KV6O15F (Amm2)

The starting structure is that of NaNb6O15F (Amm2), with Nb replaced by V, and Na replaced by K.

Method
VASP relaxed the atoms and the lattice in PBE+U, with PBE PAW potentials (O, F, K_sv, V_pv), a 520 eV cutoff, Gaussian smearing of 0.05 eV, U = 3.25 eV on V d and 6×3×3 k-points along the computed cell's own vectors. r2SCAN was run once at that geometry, with no U, from the same starting spins. The spins are collinear and spin–orbit coupling is left out, so no moment has an orbital part. An atom's moment is the part within a sphere round it, so the atoms' moments needn't add up to the cell's. In a test, such moments on V to Ni lay typically 0.2 to 0.4 μB from measured ordered moments.

Computing times, on virtual CPUs of a shared Intel Xeon server
Method | k-points | Work | Runs | Total CPU time
PBE+U (VASP) | 6×3×3 | 1 cell of 23 atoms, relaxed | 5 | 4.3 h
r2SCAN (VASP) | 6×3×3 | 1 cell of 23 atoms, fixed geometry | 1 | 2.7 h
A total includes any relaxation, mostly from another method's geometry, and further runs for band edges, spin states, other properties or references, whose cells and meshes can differ.

A machine-learned potential finds that the relaxed structure, once disturbed, distorts and gains about 75 meV per atom or more. In a metal, r2SCAN tends to overstate moments. The PBE+U formation energy is against the pure elements, each relaxed by the same method but with no U on V. It includes the fitted corrections of Wang et al. (2021) that the Materials Project uses: −0.687 eV for each O, −0.462 eV for each F and −1.700 eV for each V. In a test on known compounds, such values lay typically 0.05 eV per atom from measured enthalpies, and over 0.18 in one case of ten. It doesn't show whether the crystal is stable against other compounds.

Structure
The crystal is orthorhombic (Amm2). Its 23-atom cell in JSON:
{"lattice_angstrom": [[3.6808, 0.0, 0.0], [0.0, 5.0333, 7.3549], [0.0, -5.0333, 7.3549]], "species": ["O", "O", "O", "O", "O", "O", "O", "O", "O", "O", "O", "O", "O", "O", "O", "F", "K", "V", "V", "V", "V", "V", "V"], "fractional": [[0.5, 0.3631, 0.0021], [0.0, 0.4672, 0.4672], [0.0, 0.1401, 0.1401], [0.0, 0.4547, 0.1673], [0.0, 0.1673, 0.4547], [0.0, 0.2451, 0.8573], [0.0, 0.8573, 0.2451], [0.5, 0.7934, 0.7934], [0.5, 0.2594, 0.6315], [0.5, 0.6315, 0.2594], [0.5, 0.0021, 0.3631], [0.0, 0.837, 0.5693], [0.0, 0.0207, 0.7753], [0.0, 0.7753, 0.0207], [0.0, 0.5693, 0.837], [0.5, 0.9989, 0.9989], [0.5, 0.6001, 0.6001], [0.0, 0.9774, 0.3769], [0.0, 0.5965, 0.2492], [0.0, 0.2492, 0.5965], [0.0, 0.8106, 0.8106], [0.0, 0.019, 0.019], [0.0, 0.3769, 0.9774]]}

Spin moments in μB, in the same order of atoms:
PBE+U: −0.07 −0.02 −0.08 −0.01 −0.01 −0.11 −0.11 −0.02 −0.04 −0.04 −0.07 −0.02 −0.03 −0.03 −0.02 0.00 0.00 0.08 0.02 0.02 0.03 0.55 0.08
r2SCAN: 0.00 0.00 −0.02 0.00 0.00 0.00 0.00 0.00 0.00 0.00 0.00 0.00 0.00 0.00 0.00 0.00 0.00 0.00 −0.01 −0.01 0.00 0.03 0.00

Results
Property | Method and value
Net spin moment of the 23-atom cell | PBE+U gives 0.05 μB, r2SCAN gives 0.01 μB
Formation energy | PBE+U gives −2.225 eV/atom
Volume | PBE+U gives 11.85 Å³ per atom

In PBE+U the state given has parallel spins, and no gap or one of under 0.1 eV. Its spins started with sizes of 3 μB on V. The crystal was relaxed from a start with parallel spins. No other order was tried, so the true one is left open. The relaxation kept the symmetry of the atoms and their starting spins. Any distortions of under 0.02 Å were then averaged out. r2SCAN reached another spin state than PBE+U did.